Hf3As4 (I-43d)

This crystal was built from Hf3N4 (I-43d) by replacing N by As.

Method
The geometry is from r2SCAN (VASP, 520 eV cutoff) under symmetry constraints. Single-point runs followed with MS2 (VASP). Values from PBEsol (GPAW) and the machine-learned potential PET-OMat-S follow a separate relaxation.

Computing times, on virtual CPUs of a shared server
Method | k-points | One run
r2SCAN (VASP) | 6×6×6 | not given
r2SCAN (GPAW) | 6×6×6 | 7.3 min on 8 CPUs
PBEsol (GPAW) | 6×6×6 | 3.8 min on 6 CPUs
MS2 (VASP) | 6×6×6 | not given
PET-OMat-S | n/a | under 1 s on 1 CPU
One run is the wall time to compute the 14-atom cell from scratch, at fixed geometry with those k-points, plus any analysis of its bands, orbitals and charges, which differs between methods.

The density of states is a broadened average over interpolated bands, and can be 20% or more from the value at the Fermi level itself.

Structure
The crystal is cubic, I-43d (No. 220), with a = 8.097 Å. Its sites are As 16c (0.077, 0.077, 0.077); Hf 12a (0, 1/4, 0.375).

Stability
At 0 K, PET-OMat-S finds no imaginary vibration at the zone centre.

Properties
Method | Formation energy (eV/atom) | Volume per atom (Å³) | Bulk modulus (GPa) | Density of states within 0.4 eV of E_F (states/eV per atom)
r2SCAN | −0.911 | 18.96 | n/a | 0.15
PBEsol | −0.849 | 18.57 | n/a | 0.20
PET-OMat-S | −0.765 | 19.30 | 120 | n/a
MS2 | n/a | n/a | n/a | 0.19

It has no band gap in r2SCAN, and the states at the Fermi level are mainly Hf d and As p.